Relaxed structures from a DFT study of Ta on Ga's site in GaSb (F-43m)

They can include metastable forms and reference structures, such as a clean host or a free molecule. Learned potentials proposed many of the starting structures, and made any amorphous part.

A periodic cell (Ga63Sb64Ta, charge +2), relaxed in r2SCAN+rVV10:
128
Lattice="-12.2093 0 12.2093 0 12.2093 12.2093 -12.2093 12.2093 0" pbc="T T T"
Ga -3.089 3.094 0.049
Ga -6.099 6.102 0.018
Ga -9.111 9.118 0.041
Ga -3.098 0.044 3.1
Ga -6.116 3.069 3.066
Ga -0.045 3.093 3.092
Ga -9.148 6.101 3.062
Ga -3.066 6.119 3.068
Ga -12.169 9.117 3.101
Ga -6.097 9.151 3.066
Ga -9.117 12.175 3.092
Sb -4.579 4.581 4.581
Sb -7.628 7.63 4.581
Sb -10.683 10.689 4.603
Sb -13.738 13.739 4.603
Ga -6.103 0.02 6.105
Ga -9.146 3.068 6.095
Ga -3.062 3.068 6.116
Ga -12.193 6.102 6.111
Ga -6.104 6.105 6.105
Ga -0.016 6.102 6.101
Ga -15.257 9.164 6.118
Ga -9.143 9.151 6.112
Ga -3.063 9.152 6.1
Ga -12.21 12.214 6.125
Ga -6.104 12.2 6.105
Ga -9.162 15.263 6.117
Sb -7.629 4.58 7.63
Sb -10.685 7.638 7.633
Sb -4.579 7.629 7.629
Sb -13.734 10.685 7.639
Sb -7.632 10.691 7.634
Sb -16.783 13.736 7.635
Sb -10.683 13.737 7.639
Sb -13.732 16.788 7.635
Ga -9.109 0.044 9.112
Ga -12.162 3.093 9.121
Ga -6.092 3.069 9.146
Ga -9.142 6.119 9.143
Ga -3.059 6.102 9.149
Ga -0.036 9.118 9.113
Ga -6.11 9.151 9.145
Ga -3.091 12.176 9.118
Ga -15.257 6.118 9.163
Ga -18.302 9.164 9.163
Ga -12.206 9.164 9.163
Ga -15.256 12.215 9.163
Ga -9.16 12.209 9.163
Ga -12.211 15.261 9.163
Ga -6.115 15.263 9.164
Ga -9.161 18.307 9.164
Sb -10.679 4.607 10.682
Sb -13.734 7.64 10.684
Sb -7.632 7.638 10.686
Sb -16.779 10.685 10.685
Sb -10.685 10.687 10.687
Sb -4.6 10.688 10.685
Sb -19.815 13.741 10.68
Sb -13.732 13.735 10.686
Sb -7.636 13.736 10.685
Sb -16.782 16.789 10.687
Sb -10.684 16.784 10.686
Sb -13.734 19.826 10.684
Ga -9.118 3.092 12.164
Ga -12.209 6.125 12.21
Ga -6.108 6.103 12.194
Ga -3.092 9.121 12.172
Ga -15.257 9.163 12.214
Ga -9.16 9.163 12.208
Ga -18.295 12.213 12.208
Ga -12.209 12.212 12.211
Ga -6.12 12.214 12.214
Ga -15.256 15.261 12.208
Ga -9.161 15.26 12.213
Ga -12.208 18.303 12.211
Ta -12.208 24.402 12.21
Sb -13.736 4.608 13.74
Sb -16.785 7.638 13.734
Sb -10.683 7.64 13.735
Sb -19.815 10.688 13.736
Sb -13.732 10.687 13.733
Sb -7.637 10.686 13.735
Sb -16.78 13.737 13.735
Sb -10.684 13.735 13.734
Sb -4.601 13.742 13.743
Sb -19.837 16.794 13.747
Sb -13.733 16.784 13.735
Sb -7.635 16.788 13.734
Sb -16.799 19.832 13.746
Sb -10.682 19.826 13.737
Sb -22.874 13.762 13.756
Sb -13.771 22.865 13.778
Ga -9.16 6.118 15.258
Ga -12.212 9.163 15.259
Ga -6.114 9.165 15.257
Ga -15.257 12.209 15.258
Ga -9.161 12.215 15.258
Ga -18.302 15.263 15.257
Ga -12.206 15.259 15.258
Ga -15.256 18.308 15.256
Sb -13.733 7.638 16.787
Sb -16.784 10.69 16.787
Sb -10.683 10.686 16.781
Sb -13.734 13.736 16.782
Sb -7.634 13.735 16.785
Sb -19.832 13.756 16.795
Sb -22.879 16.795 16.791
Sb -16.787 16.792 16.788
Sb -10.686 16.788 16.784
Sb -19.837 19.842 16.789
Sb -13.748 19.829 16.804
Sb -16.799 22.881 16.801
Ga -9.16 9.164 18.303
Ga -12.206 12.213 18.298
Ga -15.256 15.263 18.303
Ga -18.314 18.316 18.315
Sb -13.733 10.688 19.82
Sb -10.678 13.74 19.819
Sb -16.795 13.756 19.833
Sb -19.839 16.791 19.841
Sb -13.747 16.793 19.839
Sb -22.879 19.829 19.826
Sb -16.788 19.841 19.84
Sb -19.826 22.881 19.828
Sb -13.754 13.762 22.876
Sb -16.789 16.794 22.882
Sb -19.825 19.83 22.883
Sb -22.854 22.866 22.858

A periodic cell (Ga63Sb64Ta, atomic moments summing to 1.3 μB), relaxed in r2SCAN+rVV10:
128
Lattice="-12.2093 0 12.2093 0 12.2093 12.2093 -12.2093 12.2093 0" pbc="T T T"
Ga -3.067 3.068 0.003
Ga -6.102 6.102 0.004
Ga -9.134 9.134 0.001
Ga -3.071 0.001 3.071
Ga -6.103 3.052 3.053
Ga -0.003 3.068 3.068
Ga -9.157 6.105 3.053
Ga -3.052 6.104 3.052
Ga -12.207 9.134 3.076
Ga -6.106 9.158 3.052
Ga -9.137 12.207 3.073
Sb -4.578 4.579 4.578
Sb -7.63 7.632 4.579
Sb -10.683 10.683 4.58
Sb -13.736 13.735 4.579
Ga -6.105 0.001 6.105
Ga -9.157 3.052 6.106
Ga -3.052 3.052 6.104
Ga -12.206 6.102 6.108
Ga -6.105 6.105 6.105
Ga -0.003 6.102 6.102
Ga -15.261 9.158 6.108
Ga -9.158 9.158 6.104
Ga -3.052 9.158 6.106
Ga -12.21 12.21 6.104
Ga -6.104 12.206 6.106
Ga -9.158 15.262 6.106
Sb -7.631 4.579 7.631
Sb -10.681 7.63 7.631
Sb -4.578 7.631 7.631
Sb -13.734 10.684 7.631
Sb -7.63 10.682 7.631
Sb -16.788 13.736 7.63
Sb -10.684 13.735 7.63
Sb -13.737 16.787 7.63
Ga -9.139 0.001 9.139
Ga -12.206 3.068 9.142
Ga 0 9.135 9.135
Ga -3.07 12.206 9.14
Ga -6.106 3.052 9.157
Ga -15.261 6.106 9.159
Ga -9.158 6.104 9.158
Ga -3.053 6.105 9.157
Ga -18.311 9.158 9.158
Ga -12.209 9.157 9.157
Ga -6.104 9.158 9.158
Ga -15.262 12.21 9.157
Ga -9.156 12.21 9.157
Ga -12.209 15.263 9.157
Ga -6.105 15.261 9.159
Ga -9.157 18.311 9.158
Sb -10.683 4.58 10.684
Sb -13.735 7.631 10.684
Sb -7.63 7.63 10.682
Sb -16.787 10.684 10.684
Sb -10.682 10.683 10.683
Sb -4.58 10.682 10.684
Sb -19.84 13.735 10.682
Sb -13.736 13.736 10.683
Sb -7.63 13.735 10.683
Sb -16.789 16.787 10.682
Sb -10.684 16.788 10.684
Sb -13.736 19.839 10.681
Ga -9.141 3.069 12.207
Ga -12.21 6.105 12.21
Ga -6.107 6.103 12.207
Ga -3.075 9.134 12.207
Ga -15.262 9.157 12.21
Ga -9.156 9.156 12.209
Ga -18.316 12.21 12.21
Ga -12.209 12.21 12.21
Ga -6.104 12.21 12.21
Ga -15.263 15.263 12.21
Ga -9.156 15.263 12.209
Ga -12.209 18.317 12.21
Ta -12.21 24.413 12.211
Sb -13.735 4.58 13.735
Sb -16.788 7.631 13.737
Sb -10.683 7.631 13.735
Sb -19.839 10.682 13.735
Sb -13.736 10.683 13.736
Sb -7.631 10.684 13.734
Sb -16.788 13.735 13.735
Sb -10.682 13.736 13.736
Sb -4.579 13.735 13.736
Sb -19.834 16.793 13.737
Sb -13.734 16.788 13.734
Sb -7.63 16.787 13.737
Sb -16.799 19.828 13.739
Sb -10.681 19.839 13.737
Sb -22.857 13.767 13.771
Sb -13.775 22.847 13.776
Ga -9.158 6.106 15.261
Ga -12.21 9.157 15.263
Ga -6.107 9.158 15.261
Ga -15.263 12.21 15.263
Ga -9.156 12.209 15.263
Ga -18.313 15.262 15.261
Ga -12.21 15.263 15.263
Ga -15.262 18.311 15.262
Sb -13.737 7.631 16.788
Sb -16.788 10.682 16.788
Sb -10.684 10.683 16.788
Sb -19.83 13.738 16.797
Sb -13.735 13.735 16.788
Sb -7.63 13.736 16.788
Sb -22.891 16.793 16.793
Sb -16.788 16.786 16.788
Sb -10.681 16.787 16.789
Sb -19.84 19.839 16.787
Sb -13.739 19.827 16.8
Sb -16.796 22.889 16.796
Ga -9.157 9.158 18.312
Ga -12.209 12.21 18.316
Ga -15.261 15.261 18.314
Ga -18.314 18.314 18.314
Sb -13.734 10.682 19.839
Sb -16.794 13.736 19.833
Sb -10.682 13.735 19.84
Sb -19.839 16.786 19.84
Sb -13.737 16.793 19.835
Sb -22.889 19.828 19.828
Sb -16.787 19.839 19.841
Sb -19.832 22.889 19.832
Sb -13.768 13.766 22.858
Sb -16.793 16.793 22.892
Sb -19.827 19.827 22.889
Sb -22.854 22.85 22.856

A periodic cell (Ga63Sb64Ta, charge -1, atomic moments summing to 1.8 μB), relaxed in r2SCAN+rVV10:
128
Lattice="-12.2093 0 12.2093 0 12.2093 12.2093 -12.2093 12.2093 0" pbc="T T T"
Ga -6.112 6.113 0.003
Ga -6.102 3.05 3.051
Ga -12.211 9.154 3.06
Ga -15.274 12.205 3.067
Ga -9.127 12.212 3.083
Sb -4.576 4.577 4.577
Sb -7.63 7.631 4.578
Sb -10.678 10.684 4.583
Sb -13.732 13.737 4.579
Ga -6.104 0.002 6.106
Ga -9.158 3.049 6.108
Ga -12.208 6.113 6.097
Ga -6.104 6.105 6.105
Ga -0.001 6.114 6.115
Ga -15.264 9.155 6.106
Ga -9.16 9.155 6.108
Ga -12.209 12.212 6.107
Ga -6.103 12.208 6.107
Ga -15.259 15.26 6.103
Sb -7.63 4.578 7.631
Sb -10.681 7.627 7.636
Sb -4.577 7.631 7.631
Sb -13.735 10.682 7.631
Sb -7.63 10.681 7.632
Sb -16.786 13.737 7.631
Sb -10.681 13.737 7.632
Sb -13.736 16.787 7.631
Ga -15.264 6.107 9.157
Ga -9.164 6.094 9.166
Ga -12.211 9.157 9.159
Ga -6.105 9.156 9.163
Ga -15.263 12.209 9.158
Ga -9.157 12.211 9.158
Ga -18.316 15.259 9.16
Ga -12.209 15.265 9.158
Ga -6.107 15.266 9.158
Ga -15.258 18.317 9.16
Sb -10.688 4.568 10.691
Sb -13.735 7.63 10.684
Sb -7.634 7.628 10.683
Sb -16.787 10.681 10.682
Sb -10.682 10.683 10.683
Sb -4.578 10.685 10.681
Sb -19.839 13.736 10.685
Sb -13.735 13.736 10.682
Sb -7.631 13.736 10.682
Sb -16.786 16.788 10.681
Sb -10.68 16.788 10.681
Sb -13.733 19.841 10.683
Ta -12.202 0.047 12.215
Ga -12.21 6.104 12.211
Ga -6.094 6.114 12.209
Ga -21.358 9.153 12.208
Ga -15.262 9.157 12.21
Ga -9.158 9.157 12.212
Ga -3.057 9.154 12.213
Ga -18.313 12.21 12.211
Ga -12.21 12.211 12.211
Ga -6.105 12.211 12.209
Ga -21.338 15.286 12.222
Ga -15.262 15.264 12.211
Ga -9.157 15.264 12.21
Ga -12.209 18.315 12.21
Sb -13.728 4.569 13.73
Sb -16.782 7.626 13.736
Sb -10.682 7.63 13.736
Sb -19.835 10.684 13.739
Sb -13.734 10.682 13.735
Sb -7.63 10.681 13.736
Sb -16.785 13.736 13.737
Sb -10.681 13.736 13.736
Sb -4.577 13.735 13.733
Sb -19.817 16.81 13.741
Sb -13.736 16.788 13.737
Sb -7.63 16.786 13.736
Sb -16.786 19.839 13.737
Sb -10.682 19.84 13.735
Sb -22.834 13.783 13.795
Sb -13.754 22.879 13.755
Ga -15.254 6.096 15.256
Ga -9.154 6.11 15.266
Ga -18.311 9.155 15.259
Ga -12.209 9.157 15.263
Ga -15.262 12.21 15.263
Ga -9.157 12.209 15.264
Ga -24.407 15.288 15.291
Ga -18.309 15.266 15.265
Ga -12.21 15.263 15.263
Ga -15.263 18.315 15.266
Ga -9.159 18.316 15.259
Ga -18.313 21.366 15.264
Sb -13.734 7.627 16.783
Sb -16.786 10.681 16.788
Sb -10.681 10.68 16.788
Sb -19.821 13.74 16.805
Sb -13.735 13.735 16.787
Sb -7.629 13.736 16.786
Sb -22.886 16.81 16.81
Sb -16.787 16.791 16.789
Sb -10.681 16.787 16.787
Sb -19.838 19.843 16.789
Sb -13.734 19.84 16.788
Sb -16.795 22.889 16.797
Ga -15.257 9.156 18.313
Ga -12.21 12.21 18.314
Ga -21.363 15.267 18.32
Ga -15.262 15.266 18.311
Ga -18.315 18.318 18.316
Ga -21.365 21.365 18.316
Sb -13.737 10.684 19.838
Sb -16.801 13.74 19.825
Sb -10.684 13.735 19.84
Sb -19.839 16.791 19.842
Sb -13.736 16.806 19.822
Sb -22.89 19.839 19.84
Sb -16.788 19.841 19.84
Sb -19.829 22.889 19.831
Ga -15.286 12.213 21.342
Ga -12.218 15.281 21.344
Ga -21.364 18.317 21.367
Ga -24.414 21.362 21.36
Ga -18.315 21.364 21.366
Ga -21.352 24.413 21.354
Sb -13.784 13.775 22.844
Sb -16.805 16.806 22.891
Sb -19.838 19.839 22.893
Sb -22.87 22.877 22.871
Ga -15.285 15.282 24.411

A periodic cell (Ga63Sb64Ta, charge +1, atomic moments summing to 0.7 μB), relaxed in r2SCAN+rVV10:
128
Lattice="-12.2093 0 12.2093 0 12.2093 12.2093 -12.2093 12.2093 0" pbc="T T T"
Ga -3.081 3.084 0.022
Ga -6.095 6.097 0.011
Ga -9.107 9.115 0.018
Ga -3.084 0.027 3.075
Ga -6.113 3.062 3.063
Ga -0.029 3.079 3.076
Ga -9.152 6.101 3.062
Ga -3.058 6.115 3.064
Ga -12.185 9.128 3.074
Ga -6.098 9.154 3.066
Ga -9.127 12.187 3.077
Sb -4.577 4.579 4.58
Sb -7.629 7.63 4.582
Sb -10.689 10.687 4.584
Sb -13.74 13.735 4.586
Ga -6.104 0.009 6.105
Ga -9.154 3.057 6.101
Ga -3.055 3.058 6.11
Ga -12.202 6.103 6.108
Ga -6.105 6.103 6.105
Ga -0.007 6.103 6.102
Ga -15.257 9.162 6.108
Ga -9.154 9.158 6.103
Ga -3.054 9.157 6.107
Ga -12.212 12.212 6.112
Ga -6.104 12.204 6.106
Ga -9.159 15.261 6.11
Sb -7.632 4.578 7.63
Sb -10.685 7.637 7.628
Sb -4.58 7.63 7.628
Sb -13.734 10.684 7.633
Sb -7.634 10.688 7.629
Sb -16.785 13.734 7.632
Sb -10.683 13.735 7.633
Sb -13.732 16.787 7.632
Ga -9.123 0.026 9.135
Ga -12.18 3.079 9.135
Ga -6.096 3.062 9.148
Ga -9.15 6.116 9.145
Ga -3.056 6.103 9.149
Ga -0.023 9.129 9.137
Ga -6.11 9.155 9.146
Ga -3.081 12.187 9.135
Ga -15.26 6.114 9.161
Ga -18.303 9.16 9.16
Ga -12.207 9.16 9.159
Ga -15.258 12.212 9.159
Ga -9.159 12.21 9.159
Ga -12.209 15.261 9.159
Ga -6.114 15.263 9.163
Ga -9.158 18.31 9.164
Sb -10.677 4.596 10.68
Sb -13.734 7.636 10.684
Sb -7.63 7.635 10.683
Sb -16.781 10.684 10.684
Sb -10.684 10.685 10.684
Sb -4.593 10.68 10.685
Sb -19.823 13.743 10.682
Sb -13.734 13.736 10.684
Sb -7.633 13.734 10.685
Sb -16.784 16.789 10.685
Sb -10.684 16.786 10.686
Sb -13.741 19.831 10.686
Ga -9.128 3.084 12.188
Ga -12.209 6.113 12.21
Ga -6.113 6.098 12.201
Ga -3.099 9.115 12.194
Ga -15.259 9.16 12.213
Ga -9.159 9.16 12.207
Ga -18.305 12.21 12.208
Ga -12.209 12.211 12.21
Ga -6.112 12.21 12.212
Ga -15.259 15.261 12.209
Ga -9.159 15.261 12.211
Ga -12.209 18.311 12.21
Ta -12.208 24.407 12.21
Sb -13.74 4.595 13.738
Sb -16.787 7.634 13.737
Sb -10.684 7.636 13.734
Sb -19.822 10.68 13.736
Sb -13.733 10.685 13.735
Sb -7.635 10.684 13.734
Sb -16.784 13.735 13.734
Sb -10.684 13.736 13.735
Sb -4.594 13.744 13.738
Sb -19.835 16.793 13.745
Sb -13.733 16.787 13.733
Sb -7.633 16.788 13.735
Sb -16.811 19.82 13.745
Sb -10.675 19.83 13.734
Sb -22.857 13.773 13.753
Sb -13.787 22.847 13.755
Ga -9.158 6.115 15.259
Ga -12.21 9.16 15.261
Ga -6.114 9.16 15.259
Ga -15.259 12.21 15.261
Ga -9.16 12.211 15.26
Ga -18.304 15.264 15.258
Ga -12.209 15.261 15.26
Ga -15.26 18.309 15.257
Sb -13.733 7.636 16.791
Sb -16.783 10.688 16.791
Sb -10.683 10.684 16.786
Sb -19.832 13.747 16.792
Sb -13.734 13.735 16.787
Sb -7.633 13.734 16.787
Sb -22.883 16.791 16.788
Sb -16.785 16.791 16.789
Sb -10.686 16.786 16.787
Sb -19.84 19.842 16.791
Sb -13.741 19.832 16.793
Sb -16.794 22.887 16.792
Ga -9.161 9.161 18.312
Ga -12.206 12.212 18.308
Ga -15.259 15.26 18.31
Ga -18.314 18.315 18.315
Sb -13.729 10.686 19.835
Sb -16.795 13.746 19.839
Sb -10.678 13.735 19.835
Sb -19.841 16.791 19.84
Sb -13.744 16.791 19.841
Sb -22.887 19.832 19.836
Sb -16.786 19.841 19.837
Sb -19.832 22.886 19.835
Sb -13.77 13.771 22.88
Sb -16.791 16.794 22.884
Sb -19.813 19.819 22.885
Sb -22.84 22.849 22.877

A periodic cell (Ga26Sb27Ta, charge +2), relaxed in HSE06:
54
Lattice="9.157 0 -9.157 0 9.157 -9.157 9.157 9.157 0" pbc="T T T"
Sb 10.629 10.664 -16.855
Sb 13.724 13.728 -16.775
Sb 16.711 16.742 -16.701
Sb 10.69 7.647 -13.718
Sb 7.644 10.686 -13.705
Sb 13.733 10.734 -13.738
Sb 10.699 13.728 -13.748
Sb 16.777 13.73 -13.722
Sb 13.736 16.78 -13.734
Ga 6.115 6.117 -12.195
Ga 9.161 9.149 -12.19
Ga 12.193 12.211 -12.187
Sb 10.774 16.743 -10.751
Sb 10.682 4.604 -10.683
Sb 7.636 7.634 -10.677
Sb 13.723 7.648 -10.686
Sb 4.612 10.685 -10.675
Sb 10.681 10.682 -10.68
Sb 7.645 13.724 -10.673
Sb 13.746 13.73 -10.689
Sb 16.817 10.698 -10.64
Ga 9.156 6.113 -9.157
Ga 6.123 9.15 -9.152
Ga 12.191 9.149 -9.161
Ga 9.157 12.187 -9.156
Ta 9.135 18.174 -9.176
Ga 6.074 3.084 -9.091
Ga 3.099 6.069 -9.093
Sb 7.633 4.604 -7.629
Sb 4.596 7.647 -7.622
Sb 10.678 7.633 -7.636
Sb 7.634 10.682 -7.633
Sb 13.702 10.682 -7.638
Sb 10.671 13.719 -7.638
Ga 6.058 0.085 -6.054
Ga 3.051 3.067 -6.1
Ga 9.11 3.079 -6.082
Ga 0.055 6.071 -6.053
Ga 6.097 6.107 -6.09
Ga 12.201 6.119 -6.115
Ga 3.075 9.15 -6.082
Ga 9.152 9.148 -6.122
Ga 6.126 12.212 -6.121
Sb 4.578 4.58 -4.579
Sb 7.628 7.647 -4.589
Sb 10.669 10.682 -4.607
Ga 3.1 0.084 -3.098
Ga 0.054 3.081 -3.076
Ga 6.108 3.073 -3.054
Ga 3.066 6.108 -3.06
Ga 9.114 6.073 -3.096
Ga 6.079 9.151 -3.077
Ga 3.08 3.082 -0.058
Ga 6.063 6.072 -0.05

A periodic cell (Ga26Sb27Ta, charge +1, net moment 1 μB), relaxed in HSE06:
54
Lattice="9.157 0 -9.157 0 9.157 -9.157 9.157 9.157 0" pbc="T T T"
Sb 10.656 10.689 -16.816
Sb 13.705 13.716 -16.786
Sb 16.696 16.724 -16.739
Ga 12.224 9.168 -15.251
Sb 10.686 7.65 -13.735
Sb 7.642 10.683 -13.721
Sb 13.733 10.72 -13.735
Sb 10.689 13.732 -13.736
Sb 16.784 13.733 -13.733
Sb 13.737 16.792 -13.737
Ga 6.112 6.113 -12.203
Ga 9.161 9.152 -12.197
Ga 15.244 9.168 -12.219
Ga 12.203 12.214 -12.19
Sb 10.688 4.599 -10.685
Sb 7.634 7.634 -10.679
Sb 13.723 7.643 -10.688
Sb 4.602 10.695 -10.677
Sb 10.682 10.685 -10.679
Sb 16.804 10.709 -10.669
Sb 7.633 13.732 -10.67
Sb 13.761 13.722 -10.68
Sb 10.783 16.735 -10.726
Ga 9.157 6.107 -9.156
Ga 6.114 9.153 -9.155
Ga 12.2 9.153 -9.156
Ga 9.157 12.198 -9.155
Ta 9.142 18.199 -9.167
Ga 6.103 3.061 -9.124
Ga 3.108 6.072 -9.122
Sb 7.628 4.598 -7.625
Sb 4.593 7.644 -7.619
Sb 10.679 7.633 -7.634
Sb 7.632 10.684 -7.632
Sb 13.713 10.692 -7.636
Sb 10.682 13.729 -7.641
Ga 6.075 0.056 -6.08
Ga 3.047 3.062 -6.097
Ga 9.128 3.073 -6.088
Ga 0.037 6.084 -6.08
Ga 6.105 6.112 -6.089
Ga 12.202 6.113 -6.108
Ga 9.153 9.151 -6.113
Ga 6.113 12.214 -6.119
Sb 4.579 4.582 -4.577
Sb 7.629 7.649 -4.573
Sb 10.674 10.681 -4.594
Ga 3.09 0.058 -3.078
Ga 0.037 3.077 -3.07
Ga 6.114 3.064 -3.057
Ga 3.056 6.113 -3.063
Ga 9.129 6.087 -3.07
Ga 3.05 3.055 -0.027
Ga 6.048 6.066 -0.025

A periodic cell (Ga26Sb27Ta, net moment 2 μB), relaxed in HSE06:
54
Lattice="9.157 0 -9.157 0 9.157 -9.157 9.157 9.157 0" pbc="T T T"
Sb 10.693 10.701 -16.779
Sb 13.722 13.726 -16.794
Sb 16.739 16.735 -16.741
Ga 12.221 9.178 -15.251
Ga 12.212 15.264 -15.26
Sb 10.689 7.642 -13.736
Sb 7.634 10.69 -13.732
Sb 13.735 10.706 -13.735
Sb 10.678 13.727 -13.748
Sb 16.796 13.73 -13.723
Sb 13.734 16.807 -13.735
Ga 6.103 6.107 -12.209
Ga 12.211 6.111 -12.209
Ga 9.157 9.156 -12.209
Ga 15.251 9.177 -12.218
Ga 12.205 12.217 -12.202
Sb 10.685 4.588 -10.684
Sb 7.631 7.633 -10.683
Sb 13.737 7.641 -10.688
Sb 4.585 10.689 -10.68
Sb 10.683 10.686 -10.683
Sb 16.775 10.707 -10.693
Sb 7.633 13.736 -10.682
Sb 13.747 13.729 -10.673
Sb 10.732 16.735 -10.727
Ga 9.157 6.104 -9.156
Ga 6.105 9.155 -9.155
Ga 12.209 9.155 -9.156
Ga 9.158 12.208 -9.156
Ta 9.152 18.254 -9.161
Ga 6.104 3.057 -9.145
Ga 3.075 6.088 -9.142
Sb 7.63 4.587 -7.627
Sb 4.579 7.641 -7.623
Sb 10.683 7.632 -7.63
Sb 7.631 10.686 -7.63
Sb 13.729 10.688 -7.632
Sb 10.681 13.736 -7.63
Ga 6.096 0.019 -6.095
Ga 3.052 3.055 -6.102
Ga 9.154 3.056 -6.105
Ga 0.01 6.09 -6.081
Ga 6.107 6.111 -6.101
Ga 9.157 9.155 -6.103
Ga 6.111 12.217 -6.108
Sb 4.579 4.585 -4.578
Sb 7.627 7.641 -4.574
Sb 10.679 10.688 -4.581
Ga 3.061 0.019 -3.059
Ga 0.007 3.058 -3.051
Ga 6.107 3.056 -3.052
Ga 9.153 6.086 -3.074
Ga 3.052 3.055 -0.007
Ga 6.081 6.085 -0.008

A periodic cell (Ga26Sb27Ta, charge -1, net moment 3 μB), relaxed in HSE06:
54
Lattice="9.157 0 -9.157 0 9.157 -9.157 9.157 9.157 0" pbc="T T T"
Ga 12.226 12.214 -18.299
Ga 15.268 15.265 -18.295
Sb 13.733 13.742 -16.793
Sb 16.803 16.793 -16.817
Sb 10.781 10.727 -16.684
Ga 15.255 12.216 -15.258
Ga 12.217 15.258 -15.255
Ga 18.286 15.266 -15.274
Ga 15.276 18.295 -15.28
Ga 9.17 12.215 -15.242
Sb 10.675 7.619 -13.74
Sb 7.626 10.682 -13.741
Sb 13.731 10.693 -13.737
Sb 10.681 13.741 -13.738
Sb 16.795 13.736 -13.731
Sb 13.736 16.813 -13.735
Ga 12.203 6.099 -12.202
Ga 9.157 9.154 -12.213
Ga 6.11 12.205 -12.202
Ga 12.212 12.217 -12.213
Ga 18.29 12.196 -12.213
Ga 9.178 15.263 -12.205
Ga 15.253 15.254 -12.216
Ga 12.191 18.295 -12.195
Sb 10.679 4.56 -10.685
Sb 7.628 7.625 -10.684
Sb 13.741 7.625 -10.684
Sb 4.572 10.681 -10.686
Sb 10.684 10.687 -10.684
Sb 16.734 10.667 -10.74
Sb 13.74 13.736 -10.671
Sb 7.628 13.752 -10.686
Sb 10.653 16.791 -10.67
Ga 9.157 6.09 -9.156
Ga 6.1 9.154 -9.155
Ga 12.216 9.153 -9.158
Ga 9.155 12.22 -9.159
Ga 15.26 12.193 -9.18
Ga 12.194 15.266 -9.182
Ta 9.192 0.102 -9.124
Sb 7.627 4.56 -7.634
Sb 4.573 7.619 -7.637
Sb 10.683 7.627 -7.63
Sb 7.629 10.688 -7.63
Sb 13.739 10.685 -7.628
Sb 10.681 13.749 -7.63
Ga 6.111 6.1 -6.109
Ga 3.087 9.136 -6.067
Ga 9.154 9.153 -6.098
Ga 12.201 12.207 -6.111
Sb 4.578 4.575 -4.579
Sb 7.63 7.625 -4.57
Sb 10.684 10.684 -4.574
Ga 6.073 9.155 -3.083

A periodic cell (Ga26Sb27Ta, charge -2, net moment 2 μB), relaxed in HSE06:
54
Lattice="9.157 0 -9.157 0 9.157 -9.157 9.157 9.157 0" pbc="T T T"
Sb 16.961 16.77 -16.964
Sb 13.74 13.771 -16.777
Sb 10.802 10.797 -16.654
Ga 15.368 18.169 -15.378
Ga 15.253 12.215 -15.259
Ga 9.162 12.242 -15.206
Ga 12.252 15.295 -15.219
Sb 10.671 7.611 -13.752
Sb 7.606 10.653 -13.782
Sb 13.732 10.683 -13.737
Sb 10.697 13.774 -13.726
Sb 16.777 13.766 -13.741
Sb 13.739 16.909 -13.732
Ga 12.209 6.108 -12.202
Ga 9.15 9.159 -12.232
Ga 15.244 9.16 -12.226
Ga 6.083 12.145 -12.228
Ga 12.213 12.216 -12.214
Ga 9.169 15.244 -12.174
Ga 15.221 15.291 -12.247
Ga 12.088 18.169 -12.108
Sb 16.726 10.73 -10.758
Sb 10.68 4.572 -10.682
Sb 7.621 7.631 -10.694
Sb 13.758 7.62 -10.673
Sb 4.527 10.651 -10.708
Sb 10.686 10.675 -10.689
Sb 7.599 13.7 -10.711
Sb 13.733 13.763 -10.688
Sb 10.495 16.772 -10.52
Ga 9.16 6.111 -9.153
Ga 6.08 9.157 -9.166
Ga 12.232 9.161 -9.15
Ga 9.153 12.211 -9.161
Ga 15.235 12.217 -9.178
Ga 12.16 15.249 -9.185
Ta 9.198 0.241 -9.115
Ga 3.099 12.234 -9.147
Ga 6.145 15.247 -9.135
Sb 7.63 4.572 -7.634
Sb 4.557 7.61 -7.647
Sb 10.694 7.636 -7.618
Sb 7.621 10.675 -7.63
Sb 13.78 10.661 -7.612
Sb 10.704 13.702 -7.612
Ga 6.107 6.108 -6.109
Ga 3.076 9.136 -6.08
Ga 9.16 9.162 -6.083
Ga 12.223 12.153 -6.092
Ga 9.138 15.245 -6.146
Sb 4.576 4.569 -4.581
Sb 7.636 7.62 -4.559
Sb 10.699 10.662 -4.536
Ga 9.139 12.226 -3.087

A periodic cell (Ga26Sb27Ta, charge -4), relaxed in HSE06:
54
Lattice="9.157 0 -9.157 0 9.157 -9.157 9.157 9.157 0" pbc="T T T"
Ga 15.202 15.251 -18.207
Sb 10.393 10.792 -17.071
Sb 16.768 17.023 -17.005
Sb 13.783 13.67 -16.676
Ga 12.063 9.448 -15.404
Ga 18.083 15.341 -15.373
Ga 12.224 15.245 -15.243
Ga 15.196 18.222 -15.243
Ga 15.284 12.181 -15.059
Sb 10.595 7.722 -13.909
Sb 7.593 10.734 -13.807
Sb 13.811 10.457 -13.664
Sb 10.801 13.663 -13.68
Sb 13.819 16.651 -13.656
Sb 17.035 13.608 -13.619
Ga 12.116 6.196 -12.34
Ga 9.119 9.18 -12.259
Ga 9.272 15.238 -12.252
Ga 12.234 18.208 -12.263
Ga 12.418 12.173 -12.183
Ga 15.297 15.008 -12.177
Sb 16.117 11.312 -11.375
Sb 10.663 4.635 -10.774
Sb 13.671 7.544 -10.676
Sb 7.571 7.631 -10.74
Sb 4.502 10.733 -10.713
Sb 10.68 10.709 -10.728
Sb 7.599 13.802 -10.706
Sb 10.469 17.016 -10.687
Sb 13.864 13.599 -10.436
Ta 17.627 9.772 -9.841
Ga 12.108 15.329 -9.383
Ga 9.115 6.104 -9.196
Ga 6.054 9.18 -9.188
Ga 12.192 9.157 -9.18
Ga 9.127 12.22 -9.185
Ga 12.176 3.182 -9.114
Ga 6.879 2.213 -8.528
Sb 4.406 7.72 -7.712
Sb 10.6 13.869 -7.713
Sb 7.545 4.641 -7.639
Sb 10.671 7.608 -7.645
Sb 7.588 10.708 -7.63
Sb 13.664 10.667 -7.561
Ga 5.97 6.195 -6.187
Ga 12.127 12.311 -6.18
Ga 9.196 3.18 -6.127
Ga 9.134 9.152 -6.119
Sb 4.527 4.624 -4.622
Sb 7.654 7.525 -4.639
Sb 10.764 10.65 -4.646
Ga 6.072 3.083 -3.077
Ga 0.65 2.188 -2.27
Ga 6.888 8.468 -2.278
